Relaxed structures from a DFT study of Sc on Ge's site in GeSi (F-43m)

They can include metastable forms and reference structures, such as a clean host or a free molecule. Learned potentials proposed many of the starting structures, and made any amorphous part.

A periodic cell (Ge26ScSi27, charge -1), relaxed in r2SCAN:
54
Lattice="-8.3202 0 8.3202 0 8.3202 8.3202 -8.3202 8.3202 0" pbc="T T T"
Ge -5.541 2.797 2.782
Ge -11.09 8.31 2.816
Si -6.979 6.968 4.09
Si -4.166 4.228 4.154
Si -9.707 9.754 4.16
Ge -2.78 2.822 5.538
Ge -5.543 5.645 5.511
Ge -8.326 8.34 5.537
Ge -11.059 5.5 5.583
Ge -13.825 8.312 5.553
Ge -8.269 2.711 5.727
Si -6.883 4.254 6.913
Si -9.698 6.953 6.944
Si -4.144 6.993 6.904
Si -6.923 9.707 6.942
Si -12.478 9.753 6.934
Si -9.696 12.488 6.945
Sc -1.212 7.096 7.107
Ge -5.581 2.795 8.307
Ge -8.298 5.578 8.342
Ge -11.103 8.34 8.317
Ge -8.305 11.096 8.338
Ge -10.917 2.708 8.374
Ge -5.504 8.351 8.35
Ge -11.177 13.829 8.439
Si -15.553 9.746 9.406
Si -12.552 6.97 9.664
Si -6.912 6.97 9.729
Si -9.7 9.707 9.722
Si -4.107 9.746 9.74
Si -6.93 12.51 9.714
Si -9.655 15.345 9.737
Si -9.729 4.254 9.756
Si -12.522 12.415 9.758
Ge -14.087 8.386 10.877
Ge -8.333 2.798 11.056
Ge -11.13 5.645 11.097
Ge -8.29 8.351 11.138
Ge -11.094 11.06 11.135
Ge -8.385 13.818 11.118
Ge -13.848 13.882 11.113
Si -12.603 9.647 12.363
Si -15.204 12.415 12.437
Si -9.734 6.991 12.496
Si -6.902 9.747 12.537
Si -12.438 15.234 12.524
Si -9.671 12.383 12.58
Ge -16.521 13.829 13.785
Ge -11.07 8.618 13.89
Ge -13.83 11.062 13.869
Si -12.382 12.383 15.291
Si -15.223 15.343 15.306
Si -9.052 9.596 15.914
Ge -13.843 13.817 16.58

A periodic cell (Ge26ScSi27, charge +1), relaxed in r2SCAN:
54
Lattice="-8.3202 0 8.3202 0 8.3202 8.3202 -8.3202 8.3202 0" pbc="T T T"
Ge -5.563 2.878 2.759
Ge -8.338 5.571 2.849
Ge -2.883 0.183 2.878
Si -4.159 4.238 4.161
Si -6.921 6.992 4.172
Si -9.685 9.786 4.208
Ge -5.439 0.183 5.439
Ge -8.333 2.723 5.619
Ge -2.755 2.88 5.563
Ge -11.064 5.542 5.576
Ge -5.563 5.578 5.562
Ge -8.323 8.35 5.562
Si -6.933 4.162 6.932
Si -9.693 6.955 6.947
Si -4.173 6.992 6.919
Si -6.934 9.748 6.933
Si -12.429 9.787 6.956
Si -9.671 12.571 6.966
Ge -11.024 2.725 8.309
Ge -5.615 2.726 8.331
Ge -8.32 5.541 8.321
Ge -13.794 5.571 8.306
Ge -2.844 5.573 8.336
Ge -11.077 8.349 8.318
Ge -5.563 8.349 8.322
Ge -8.32 11.133 8.32
Sc -8.317 15.789 8.325
Si -15.397 9.557 9.561
Si -9.707 4.162 9.708
Si -12.467 6.991 9.721
Si -6.946 6.954 9.694
Si -9.706 9.748 9.707
Si -4.211 9.789 9.682
Si -12.532 12.423 9.708
Si -6.966 12.568 9.676
Si -10.083 15.121 10.083
Ge -8.308 2.724 11.024
Ge -5.576 5.541 11.064
Ge -11.077 5.579 11.079
Ge -8.317 8.349 11.078
Ge -13.896 8.387 11.063
Ge -11.106 11.1 11.109
Si -6.958 9.787 12.432
Si -15.253 12.422 12.427
Si -9.719 6.992 12.469
Si -12.478 9.691 12.482
Si -9.705 12.425 12.534
Si -12.48 15.2 12.48
Ge -8.299 5.574 13.794
Ge -11.061 8.387 13.9
Ge -13.852 11.101 13.854
Si -14.878 15.124 14.88
Si -12.427 12.425 15.254
Si -9.559 9.556 15.405

A periodic cell (Ge26ScSi27, atomic moments summing to 0.6 μB), relaxed in r2SCAN:
54
Lattice="-8.3202 0 8.3202 0 8.3202 8.3202 -8.3202 8.3202 0" pbc="T T T"
Ge -2.841 0.099 2.835
Ge -5.553 2.826 2.768
Ge -8.325 5.534 2.836
Si -4.163 4.216 4.157
Si -6.925 6.984 4.152
Si -9.692 9.759 4.171
Ge -5.484 0.097 5.479
Ge -2.773 2.823 5.545
Ge -8.323 8.346 5.548
Ge -8.339 2.737 5.604
Ge -11.08 5.552 5.561
Ge -5.56 5.58 5.55
Si -6.936 4.173 6.924
Si -9.701 6.959 6.939
Si -4.161 6.983 6.915
Si -6.93 9.74 6.928
Si -12.467 9.759 6.946
Si -9.697 12.519 6.94
Ge -11.039 2.74 8.302
Ge -5.584 2.765 8.325
Ge -13.806 5.535 8.317
Ge -2.845 5.53 8.304
Ge -8.321 5.552 8.32
Ge -11.092 8.346 8.318
Ge -5.552 8.344 8.319
Ge -8.323 11.116 8.317
Sc -8.245 16.049 8.401
Si -15.331 9.693 9.625
Si -9.715 4.174 9.705
Si -12.488 6.984 9.716
Si -6.94 6.958 9.7
Si -9.712 9.739 9.71
Si -4.177 9.762 9.688
Si -12.521 12.45 9.697
Si -6.949 12.524 9.692
Si -10.011 15.075 9.982
Ge -8.312 2.765 11.053
Ge -11.089 5.58 11.081
Ge -5.56 5.554 11.079
Ge -8.32 8.344 11.089
Ge -13.886 8.398 11.074
Ge -11.103 11.111 11.105
Si -15.263 12.451 12.438
Si -9.724 6.983 12.48
Si -12.47 9.709 12.49
Si -6.951 9.761 12.466
Si -9.695 12.443 12.531
Si -12.479 15.254 12.48
Ge -8.332 5.531 13.795
Ge -11.058 8.392 13.902
Ge -13.857 11.111 13.857
Si -14.982 15.08 14.954
Si -12.431 12.443 15.264
Si -9.584 9.62 15.381

A periodic cell (Ge26ScSi27, charge -2, atomic moments summing to 0.5 μB), relaxed in r2SCAN:
54
Lattice="-8.3202 0 8.3202 0 8.3202 8.3202 -8.3202 8.3202 0" pbc="T T T"
Ge -5.554 5.527 0.085
Ge -5.559 2.794 2.772
Si -6.952 6.971 4.137
Si -9.727 9.73 4.138
Si -4.184 4.199 4.179
Ge -8.347 8.34 5.546
Ge -5.571 0.143 5.605
Ge -2.784 2.792 5.555
Ge -0.131 5.543 5.615
Ge -11.121 5.557 5.569
Ge -5.576 5.599 5.561
Ge -5.563 11.084 5.568
Si -6.941 4.176 6.939
Si -9.724 6.955 6.948
Si -4.155 6.966 6.946
Si -6.959 9.714 6.956
Si -12.49 9.797 6.984
Si -9.8 12.499 6.998
Ge -8.339 5.552 8.342
Ge -11.118 8.347 8.335
Ge -5.551 8.341 8.348
Ge -8.353 11.111 8.341
Ge -13.912 11.113 8.391
Ge -11.122 13.914 8.404
Si -15.416 9.604 9.52
Si -9.584 15.382 9.554
Si -9.717 4.151 9.735
Si -12.515 6.985 9.745
Si -6.947 6.954 9.732
Si -9.741 9.739 9.747
Si -4.138 9.721 9.733
Si -12.529 12.526 9.728
Si -6.991 12.513 9.757
Ge -11.104 5.566 11.097
Ge -8.335 8.34 11.128
Ge -13.935 8.417 11.064
Ge -16.607 11.052 11.071
Ge -11.135 11.138 11.132
Ge -13.893 13.888 11.146
Ge -8.4 13.921 11.092
Ge -11.048 16.606 11.06
Si -9.753 6.979 12.516
Si -12.503 9.704 12.498
Si -6.972 9.782 12.497
Si -15.291 12.502 12.533
Si -9.712 12.518 12.511
Si -12.514 15.307 12.531
Ge -11.077 8.411 13.928
Ge -8.386 11.102 13.914
Si -14.439 14.429 14.402
Si -12.474 12.457 15.291
Si -9.524 9.579 15.416
Sc -15.999 15.956 16.022
Ge -11.04 11.037 16.63

A periodic cell (Ge26ScSi27, charge -3), relaxed in r2SCAN:
54
Lattice="-8.3202 0 8.3202 0 8.3202 8.3202 -8.3202 8.3202 0" pbc="T T T"
Ge -5.532 5.505 0.076
Si -6.953 6.968 4.13
Si -9.736 9.736 4.132
Si -4.184 4.194 4.168
Ge -8.35 8.345 5.539
Ge -2.79 2.783 5.561
Ge -5.575 5.595 5.556
Ge -5.549 11.072 5.559
Ge -5.603 0.17 5.657
Ge -0.14 5.532 5.659
Si -6.94 4.172 6.94
Si -9.725 6.961 6.949
Si -4.155 6.963 6.946
Si -6.964 9.719 6.955
Si -12.498 9.808 6.984
Si -9.828 12.496 6.991
Ge -8.34 5.552 8.344
Ge -5.554 8.345 8.349
Ge -11.121 8.359 8.335
Ge -8.364 11.121 8.337
Ge -13.913 11.112 8.407
Ge -11.119 13.921 8.418
Si -15.436 9.584 9.494
Si -9.557 15.414 9.513
Si -9.722 4.149 9.74
Si -12.519 6.984 9.733
Si -6.95 6.959 9.737
Si -9.736 9.739 9.749
Si -4.141 9.729 9.739
Si -12.533 12.539 9.736
Si -6.997 12.535 9.737
Ge -11.101 5.58 11.094
Ge -8.333 8.342 11.14
Ge -13.94 8.416 11.05
Ge -16.603 11.054 11.073
Ge -11.134 11.137 11.136
Ge -5.581 11.122 11.079
Ge -8.409 13.937 11.071
Ge -11.051 16.602 11.057
Ge -13.896 13.894 11.161
Si -9.742 6.963 12.531
Si -12.496 9.682 12.496
Si -6.966 9.784 12.507
Si -9.696 12.524 12.508
Si -15.291 12.505 12.56
Si -12.536 15.323 12.563
Ge -11.064 8.405 13.936
Ge -8.391 11.092 13.919
Ge -11.117 13.879 13.877
Si -14.435 14.428 14.395
Si -12.463 12.45 15.276
Si -9.498 9.553 15.441
Sc -15.949 15.914 15.963
Ge -11.035 11.029 16.629

A periodic cell (Ge26ScSi27, charge -3, atomic moments summing to 0.8 μB), relaxed in r2SCAN:
54
Lattice="-8.3202 0 8.3202 0 8.3202 8.3202 -8.3202 8.3202 0" pbc="T T T"
Sc -7.094 7.072 1.225
Si -4.214 4.238 4.109
Si -7.003 7.013 4.113
Si -9.767 9.767 4.111
Ge -2.822 2.836 5.501
Ge -5.596 5.63 5.494
Ge -8.38 8.367 5.503
Si -6.957 4.2 6.866
Si -9.738 6.963 6.903
Si -4.167 6.981 6.888
Si -6.963 9.731 6.899
Si -12.526 9.763 6.88
Si -9.747 12.543 6.892
Ge -5.606 2.801 8.29
Ge -8.352 5.556 8.289
Ge -2.802 5.593 8.32
Ge -5.569 8.341 8.297
Ge -11.132 8.365 8.267
Ge -2.633 10.927 8.3
Ge -8.379 11.113 8.263
Si -15.596 9.731 9.363
Si -9.736 15.576 9.425
Si -12.527 7.016 9.643
Si -7.001 12.505 9.633
Si -9.779 4.205 9.684
Si -6.959 6.947 9.682
Si -9.737 9.731 9.684
Si -4.202 9.764 9.695
Si -12.494 12.48 9.687
Ge -8.357 2.803 11.03
Ge -5.606 11.164 11.044
Ge -5.565 5.545 11.071
Ge -11.147 5.633 11.051
Ge -8.34 8.341 11.08
Ge -2.822 8.332 11.055
Ge -13.905 8.573 11.059
Ge -11.109 11.099 11.114
Ge -8.548 13.868 11.069
Si -9.749 6.981 12.483
Si -6.946 9.76 12.457
Si -15.272 12.478 12.456
Si -12.484 15.245 12.463
Si -12.392 9.667 12.568
Si -9.676 12.386 12.579
Ge -8.312 5.586 13.836
Ge -5.566 8.321 13.818
Ge -13.852 11.096 13.846
Ge -11.095 13.84 13.857
Ge -8.351 10.923 14.024
Ge -10.911 8.418 14.056
Si -15.484 15.526 15.228
Si -12.378 12.383 15.269
Si -9.166 9.218 15.832
Ge -13.865 13.854 16.43

A periodic cell (Ge26ScSi27, atomic moments summing to 0.6 μB), relaxed in r2SCAN:
54
Lattice="-8.3202 0 8.3202 0 8.3202 8.3202 -8.3202 8.3202 0" pbc="T T T"
Sc -7.905 7.623 0.361
Ge -5.576 2.833 2.748
Ge -2.859 0.082 2.833
Si -4.189 4.221 4.138
Si -6.955 6.994 4.123
Si -9.715 9.758 4.161
Ge -5.489 0.101 5.468
Ge -2.796 2.828 5.525
Ge -5.578 5.599 5.521
Ge -8.342 8.349 5.537
Ge -8.34 2.696 5.646
Ge -11.078 5.529 5.563
Si -6.946 4.192 6.905
Si -9.712 6.955 6.931
Si -4.171 6.98 6.902
Si -6.944 9.73 6.924
Si -12.477 9.765 6.935
Si -9.721 12.516 6.926
Ge -10.989 2.682 8.308
Ge -5.556 2.825 8.307
Ge -2.858 5.529 8.292
Ge -8.329 5.558 8.316
Ge -5.559 8.338 8.313
Ge -11.104 8.35 8.303
Ge -8.344 11.113 8.3
Si -15.311 9.823 9.645
Si -9.736 4.189 9.7
Si -12.515 6.994 9.689
Si -6.945 6.955 9.699
Si -9.722 9.735 9.704
Si -4.186 9.758 9.687
Si -12.502 12.468 9.712
Si -6.975 12.532 9.67
Si -10.005 15.146 9.881
Ge -8.339 2.812 11.08
Ge -11.12 5.595 11.07
Ge -5.564 5.556 11.085
Ge -8.33 8.341 11.084
Ge -13.896 8.433 11.066
Ge -11.106 11.101 11.111
Ge -8.379 13.862 11.133
Si -9.739 6.983 12.472
Si -12.445 9.69 12.518
Si -6.962 9.763 12.458
Si -9.692 12.416 12.544
Si -15.255 12.455 12.456
Si -12.478 15.236 12.492
Ge -8.357 5.521 13.778
Ge -13.856 11.093 13.861
Ge -11.012 8.389 13.952
Si -15.028 15.09 14.914
Si -12.404 12.399 15.267
Si -9.446 9.478 15.511
Ge -13.813 13.844 16.59

A periodic cell (Ge26ScSi27, atomic moments summing to 0.5 μB), relaxed in r2SCAN:
54
Lattice="-8.3202 0 8.3202 0 8.3202 8.3202 -8.3202 8.3202 0" pbc="T T T"
Ge -5.543 2.823 2.741
Ge -2.827 0.06 2.811
Si -4.165 4.217 4.135
Si -6.927 6.984 4.115
Si -9.699 9.745 4.145
Ge -5.484 0.138 5.475
Ge -2.77 2.823 5.517
Ge -11.072 5.545 5.549
Ge -5.558 5.593 5.52
Ge -8.317 8.344 5.521
Si -6.925 4.182 6.898
Si -9.688 6.955 6.918
Si -4.15 6.973 6.897
Si -6.924 9.728 6.91
Si -12.45 9.777 6.945
Si -9.709 12.514 6.931
Ge -5.556 2.808 8.316
Ge -13.778 5.509 8.305
Ge -2.83 5.54 8.303
Ge -8.308 5.553 8.301
Ge -11.076 8.346 8.296
Ge -5.539 8.339 8.301
Ge -8.318 11.111 8.291
Sc -7.951 15.982 8.374
Si -15.299 9.737 9.611
Si -9.704 4.171 9.682
Si -12.476 6.991 9.694
Si -6.929 6.955 9.684
Si -9.704 9.743 9.695
Si -4.159 9.746 9.68
Si -12.502 12.478 9.703
Si -6.956 12.52 9.676
Si -9.914 15.201 9.823
Ge -8.314 2.763 11.042
Ge -11.085 5.573 11.059
Ge -5.56 5.558 11.084
Ge -8.31 8.344 11.069
Ge -13.872 8.408 11.062
Ge -11.092 11.115 11.094
Ge -8.35 13.883 11.102
Si -6.956 9.776 12.443
Si -15.257 12.437 12.428
Si -9.723 6.989 12.453
Si -12.441 9.703 12.489
Si -9.685 12.457 12.506
Si -12.482 15.255 12.489
Ge -8.362 5.514 13.762
Ge -13.844 11.096 13.845
Ge -11.028 8.385 13.91
Ge -8.339 11.058 13.919
Si -14.851 14.938 14.785
Si -12.391 12.405 15.252
Si -9.493 9.544 15.414
Ge -10.991 11.011 16.613

A periodic cell (Ge26ScSi27, charge -1), relaxed in r2SCAN:
54
Lattice="-8.3202 0 8.3202 0 8.3202 8.3202 -8.3202 8.3202 0" pbc="T T T"
Ge -5.559 5.556 0.071
Ge -5.542 2.8 2.757
Si -6.947 6.977 4.127
Si -9.712 9.737 4.12
Si -4.182 4.21 4.16
Ge -2.781 2.8 5.521
Ge -5.573 5.602 5.543
Ge -8.343 8.345 5.528
Ge -5.577 0.131 5.562
Ge -0.119 5.573 5.561
Ge -5.565 11.105 5.556
Si -6.942 4.185 6.918
Si -9.719 6.958 6.925
Si -4.157 6.977 6.921
Si -6.954 9.721 6.932
Si -12.481 9.789 6.963
Si -9.778 12.505 6.98
Ge -8.336 5.56 8.317
Ge -11.108 8.347 8.312
Ge -5.55 8.347 8.322
Ge -8.345 11.112 8.319
Ge -5.58 2.805 8.352
Ge -2.814 5.587 8.363
Si -15.366 9.642 9.543
Si -9.649 15.34 9.614
Si -9.71 4.159 9.707
Si -12.502 6.998 9.73
Si -6.944 6.959 9.701
Si -9.741 9.747 9.719
Si -4.138 9.729 9.703
Si -12.527 12.524 9.711
Si -6.992 12.508 9.741
Ge -11.1 5.562 11.076
Ge -5.571 5.579 11.113
Ge -8.335 8.347 11.088
Ge -2.747 8.314 11.061
Ge -13.911 8.414 11.065
Ge -16.605 11.072 11.054
Ge -11.13 11.141 11.107
Ge -8.386 13.906 11.101
Si -9.758 7.001 12.478
Si -12.5 9.731 12.485
Si -6.98 9.786 12.462
Si -15.278 12.512 12.502
Si -9.724 12.515 12.501
Si -12.509 15.306 12.5
Ge -11.086 8.416 13.898
Ge -8.376 11.113 13.888
Ge -11.124 13.887 13.874
Si -14.445 14.45 14.401
Si -12.474 12.471 15.28
Si -9.546 9.607 15.365
Sc -16.105 16.001 16.13
Ge -11.04 11.049 16.61

A periodic cell (Ge63ScSi64, charge -1), relaxed in r2SCAN:
128
Lattice="-11.0936 0 11.0936 0 11.0936 11.0936 -11.0936 11.0936 0" pbc="T T T"
Ge -8.326 8.319 0.092
Ge -5.532 2.764 2.767
Ge -8.307 5.545 2.767
Si -9.706 9.712 4.134
Si -12.474 12.476 4.134
Si -4.152 4.161 4.154
Si -6.933 6.939 4.161
Ge -8.308 2.773 5.537
Ge -11.086 5.543 5.548
Ge -5.543 5.545 5.543
Ge -8.326 8.331 5.537
Ge -11.09 11.091 5.531
Ge -5.544 11.089 5.547
Ge -13.857 13.861 5.535
Ge -13.875 8.315 5.561
Ge -8.321 13.869 5.551
Si -6.934 4.167 6.933
Si -9.703 6.94 6.93
Si -4.162 6.94 6.934
Si -12.477 9.714 6.929
Si -6.933 9.707 6.932
Si -15.249 12.48 6.917
Si -9.712 12.478 6.931
Si -12.476 15.253 6.919
Ge -8.332 0.115 8.334
Ge -5.538 2.775 8.312
Ge -13.868 5.549 8.322
Ge -8.324 5.55 8.323
Ge -2.77 5.546 8.311
Ge -16.657 8.329 8.34
Ge -11.095 8.322 8.319
Ge -5.54 8.331 8.327
Ge -0.11 8.328 8.337
Ge -13.867 11.096 8.316
Ge -8.32 11.094 8.321
Ge -11.098 13.865 8.318
Ge -5.55 13.868 8.322
Ge -8.33 16.645 8.339
Si -9.701 4.148 9.701
Si -12.473 6.931 9.711
Si -6.932 6.94 9.703
Si -15.246 9.708 9.705
Si -9.707 9.708 9.708
Si -4.136 9.711 9.706
Si -18.012 12.531 9.744
Si -12.482 12.481 9.706
Si -6.93 12.477 9.713
Si -9.706 15.242 9.707
Si -15.25 15.258 9.7
Si -12.53 18.02 9.755
Ge -11.089 5.532 11.091
Ge -5.548 5.546 11.089
Ge -13.864 8.316 11.095
Ge -8.318 8.322 11.097
Ge -16.637 11.092 11.091
Ge -11.094 11.094 11.097
Ge -5.531 11.091 11.092
Ge -19.417 13.88 11.137
Ge -13.869 13.867 11.093
Ge -8.317 13.864 11.1
Ge -11.093 16.632 11.094
Ge -13.891 19.412 11.15
Si -20.861 12.387 12.35
Si -12.407 20.837 12.399
Si -12.473 4.136 12.475
Si -15.249 6.919 12.472
Si -9.709 6.93 12.476
Si -18.024 9.746 12.516
Si -12.48 9.705 12.483
Si -6.928 9.714 12.48
Si -15.259 12.487 12.485
Si -9.705 12.481 12.485
Si -4.131 12.475 12.475
Si -6.916 15.249 12.477
Si -18.025 15.273 12.483
Si -12.488 15.258 12.486
Si -15.284 18.019 12.494
Si -9.751 18.023 12.524
Ge -22.162 13.811 13.807
Ge -13.823 22.159 13.823
Ge -13.853 5.539 13.859
Ge -16.634 8.308 13.858
Ge -11.092 8.315 13.869
Ge -13.867 11.094 13.868
Ge -8.315 11.096 13.871
Ge -19.429 11.151 13.862
Ge -16.651 13.872 13.874
Ge -11.095 13.868 13.87
Ge -19.414 16.644 13.874
Ge -13.877 16.644 13.877
Ge -16.654 19.411 13.881
Ge -11.149 19.415 13.886
Si -20.803 15.217 15.217
Si -9.697 15.257 15.248
Si -15.226 20.797 15.229
Si -12.466 6.917 15.256
Si -15.252 9.699 15.251
Si -9.704 9.708 15.25
Si -18.025 12.48 15.268
Si -12.485 12.487 15.261
Si -6.912 12.475 15.253
Si -15.258 15.253 15.261
Si -18.046 18.04 15.271
Si -12.489 18.017 15.281
Ge -13.859 8.308 16.634
Ge -11.09 11.093 16.64
Ge -22.16 16.614 16.631
Ge -16.647 16.647 16.649
Ge -16.616 22.168 16.627
Ge -8.334 8.335 16.663
Ge -13.872 13.871 16.655
Si -12.522 9.747 18.022
Si -15.265 12.479 18.03
Si -9.74 12.53 18.014
Si -18.037 15.261 18.037
Si -12.477 15.269 18.028
Si -15.267 18.038 18.046
Si -20.823 18.053 18.064
Si -18.051 20.831 18.058
Ge -13.86 11.15 19.434
Ge -11.135 13.873 19.423
Si -20.006 20.012 19.99
Si -15.209 15.211 20.802
Si -18.038 18.031 20.836
Si -12.341 12.371 20.871
Sc -21.66 21.589 21.69
Ge -13.8 13.805 22.163
Ge -16.613 16.606 22.169

A periodic cell (Ge63ScSi64, atomic moments summing to 0.6 μB), relaxed in r2SCAN:
128
Lattice="-11.0936 0 11.0936 0 11.0936 11.0936 -11.0936 11.0936 0" pbc="T T T"
Ge -5.518 5.514 0.004
Ge -2.842 0.05 2.845
Ge -8.323 5.555 2.771
Ge -11.096 8.283 2.824
Si -4.159 4.162 4.158
Si -6.933 6.938 4.16
Si -9.698 9.722 4.157
Si -12.468 12.495 4.175
Ge -5.545 0.004 5.547
Ge -8.319 2.776 5.541
Ge -5.547 5.544 5.546
Ge -0.003 5.522 5.527
Ge -8.325 8.318 5.544
Ge -2.772 8.317 5.544
Ge -8.317 13.858 5.547
Ge -11.089 5.513 5.576
Ge -13.862 8.309 5.556
Ge -11.094 11.088 5.55
Ge -5.539 11.09 5.554
Ge -13.868 13.869 5.553
Si -6.934 4.161 6.934
Si -9.706 6.931 6.935
Si -4.161 6.936 6.932
Si -12.477 9.702 6.939
Si -6.934 9.703 6.931
Si -15.249 12.479 6.938
Si -9.705 12.476 6.935
Si -12.48 15.254 6.937
Ge -8.247 0.049 8.249
Ge -8.325 5.54 8.323
Ge -2.772 5.55 8.321
Ge -16.631 8.309 8.324
Ge -11.093 8.312 8.325
Ge -5.549 8.317 8.321
Ge -13.863 11.09 8.323
Ge -8.318 11.087 8.32
Ge -16.633 13.869 8.319
Ge -11.093 13.862 8.319
Ge -5.535 13.854 8.324
Ge -8.317 16.631 8.32
Si -9.706 4.144 9.704
Si -12.475 6.921 9.711
Si -6.936 6.93 9.705
Si -15.247 9.702 9.709
Si -9.704 9.703 9.707
Si -4.162 9.717 9.694
Si -18.011 12.494 9.718
Si -12.477 12.479 9.71
Si -6.932 12.477 9.707
Si -9.705 15.246 9.707
Si -15.249 15.254 9.707
Si -12.472 18.022 9.713
Ge -11.09 5.528 11.095
Ge -5.566 5.522 11.09
Ge -19.364 8.284 11.09
Ge -13.861 8.311 11.094
Ge -8.321 8.312 11.095
Ge -2.833 8.272 11.082
Ge -16.635 11.087 11.092
Ge -11.091 11.086 11.095
Ge -5.547 11.088 11.095
Ge -19.413 13.864 11.104
Ge -13.867 13.862 11.094
Ge -8.317 13.862 11.095
Ge -11.092 16.63 11.093
Sc -11.016 21.728 11.174
Si -12.481 4.144 12.481
Si -15.251 6.931 12.48
Si -9.707 6.923 12.479
Si -18.029 9.722 12.488
Si -12.48 9.703 12.482
Si -6.935 9.703 12.479
Si -20.812 12.5 12.467
Si -15.252 12.477 12.482
Si -9.708 12.48 12.479
Si -4.172 12.495 12.472
Si -18.031 15.239 12.479
Si -12.48 15.247 12.481
Si -6.938 15.257 12.482
Si -15.289 17.981 12.481
Si -9.716 18.029 12.47
Si -12.75 20.616 12.723
Ge -13.863 5.539 13.861
Ge -16.641 8.319 13.862
Ge -11.091 8.311 13.864
Ge -19.413 11.133 13.866
Ge -13.867 11.087 13.869
Ge -8.321 11.089 13.865
Ge -22.174 13.864 13.867
Ge -16.641 13.859 13.87
Ge -11.092 13.862 13.869
Ge -5.553 13.87 13.868
Ge -19.416 16.627 13.865
Ge -13.866 16.631 13.87
Ge -16.643 19.405 13.865
Si -12.481 6.929 15.25
Si -20.801 15.24 15.25
Si -9.706 15.256 15.25
Si -15.256 9.703 15.254
Si -9.707 9.703 15.251
Si -18.014 12.469 15.266
Si -12.48 12.476 15.255
Si -6.936 12.479 15.251
Si -15.249 15.24 15.259
Si -18.028 18.013 15.252
Si -12.478 17.981 15.293
Si -15.277 20.787 15.282
Ge -11.091 11.087 16.639
Ge -16.637 16.631 16.642
Ge -19.415 19.405 16.636
Ge -13.863 13.854 16.651
Si -12.492 9.717 18.025
Si -15.247 12.463 18.033
Si -9.715 12.493 18.015
Si -18.02 15.24 18.031
Si -20.799 17.981 17.991
Si -15.245 18.008 18.035
Si -17.997 20.786 18.002
Si -12.469 15.222 18.051
Ge -11.102 8.273 19.353
Ge -13.848 11.123 19.432
Ge -11.106 13.83 19.443
Ge -13.858 16.619 19.422
Si -20.56 20.62 20.532
Si -15.229 15.223 20.811
Si -17.988 17.982 20.802
Si -12.413 12.414 20.869
Ge -13.837 13.831 22.175

A periodic cell (Ge63ScSi64, charge -1), relaxed in r2SCAN:
128
Lattice="-11.0936 0 11.0936 0 11.0936 11.0936 -11.0936 11.0936 0" pbc="T T T"
Ge -8.318 8.319 0.098
Ge -8.31 5.539 2.772
Si -9.705 9.707 4.148
Si -12.47 12.469 4.133
Si -4.15 4.152 4.152
Si -6.93 6.932 4.16
Ge -8.309 2.773 5.535
Ge -11.092 5.547 5.547
Ge -5.54 5.541 5.541
Ge -8.324 8.322 5.542
Ge -11.091 11.093 5.54
Ge -5.545 11.091 5.546
Ge -13.855 13.855 5.534
Ge -13.876 8.322 5.553
Ge -8.322 13.876 5.552
Si -6.93 4.159 6.932
Si -9.701 6.93 6.934
Si -4.16 6.932 6.931
Si -12.478 9.709 6.931
Si -6.929 9.7 6.932
Si -15.249 12.475 6.917
Si -9.706 12.477 6.933
Si -12.475 15.249 6.918
Ge -8.323 0.108 8.324
Ge -8.323 5.538 8.325
Ge -2.772 5.539 8.312
Ge -13.875 5.551 8.324
Ge -16.661 8.336 8.341
Ge -11.093 8.319 8.318
Ge -5.54 8.322 8.326
Ge -0.106 8.323 8.323
Ge -13.868 11.096 8.318
Ge -8.316 11.092 8.318
Ge -16.629 13.866 8.312
Ge -11.094 13.869 8.317
Ge -8.335 16.663 8.34
Si -9.707 4.144 9.709
Si -12.477 6.931 9.709
Si -6.932 6.93 9.704
Si -15.25 9.708 9.711
Si -9.703 9.703 9.704
Si -4.146 9.707 9.707
Si -18.017 12.526 9.741
Si -12.478 12.48 9.704
Si -6.93 12.478 9.707
Si -9.706 15.25 9.709
Si -15.251 15.252 9.704
Si -12.525 18.016 9.742
Ge -11.091 5.539 11.093
Ge -5.545 5.547 11.094
Ge -13.867 8.318 11.097
Ge -8.317 8.319 11.095
Ge -16.639 11.097 11.099
Ge -11.09 11.093 11.092
Ge -5.539 11.093 11.092
Ge -19.423 13.877 11.141
Ge -13.866 13.867 11.094
Ge -8.315 13.868 11.096
Ge -11.095 16.639 11.097
Ge -13.879 19.425 11.139
Si -20.836 12.382 12.385
Si -12.396 20.84 12.396
Si -12.465 4.126 12.469
Si -15.244 6.913 12.477
Si -9.707 6.931 12.479
Si -18.017 9.738 12.525
Si -12.477 9.704 12.48
Si -6.93 9.708 12.48
Si -15.255 12.486 12.487
Si -9.702 12.48 12.481
Si -4.13 12.467 12.471
Si -6.915 15.247 12.479
Si -18.023 15.27 12.488
Si -12.486 15.256 12.487
Si -15.268 18.023 12.489
Si -9.739 18.018 12.524
Ge -22.153 13.811 13.818
Ge -13.821 22.156 13.824
Ge -13.85 5.529 13.854
Ge -16.629 8.31 13.863
Ge -11.094 8.318 13.869
Ge -19.422 11.137 13.877
Ge -13.866 11.092 13.868
Ge -8.316 11.096 13.87
Ge -16.645 13.874 13.875
Ge -11.092 13.867 13.866
Ge -5.529 13.854 13.857
Ge -19.416 16.646 13.878
Ge -13.875 16.644 13.877
Ge -16.645 19.415 13.879
Ge -11.136 19.425 13.879
Si -12.473 6.913 15.249
Si -20.807 15.223 15.226
Si -15.227 20.807 15.229
Si -15.252 9.7 15.252
Si -9.708 9.709 15.252
Si -18.023 12.486 15.271
Si -12.485 12.486 15.255
Si -6.914 12.474 15.251
Si -15.261 15.259 15.264
Si -9.702 15.253 15.252
Si -18.041 18.04 15.274
Si -12.486 18.023 15.269
Ge -13.864 8.31 16.63
Ge -11.097 11.097 16.64
Ge -13.873 13.874 16.647
Ge -22.171 16.621 16.622
Ge -16.623 22.171 16.625
Ge -8.337 8.339 16.664
Ge -16.651 16.649 16.655
Si -12.527 9.739 18.016
Si -15.27 12.486 18.024
Si -9.738 12.526 18.016
Si -18.042 15.268 18.045
Si -12.485 15.269 18.025
Si -20.833 18.046 18.048
Si -15.269 18.04 18.044
Si -18.047 20.834 18.051
Ge -13.877 11.138 19.423
Ge -16.643 13.876 19.417
Ge -11.137 13.876 19.424
Si -20.023 20.025 20.016
Si -12.377 12.376 20.835
Si -15.218 15.218 20.81
Si -18.034 18.036 20.84
Sc -21.676 21.651 21.688
Ge -13.808 13.806 22.156
Ge -16.612 16.614 22.179
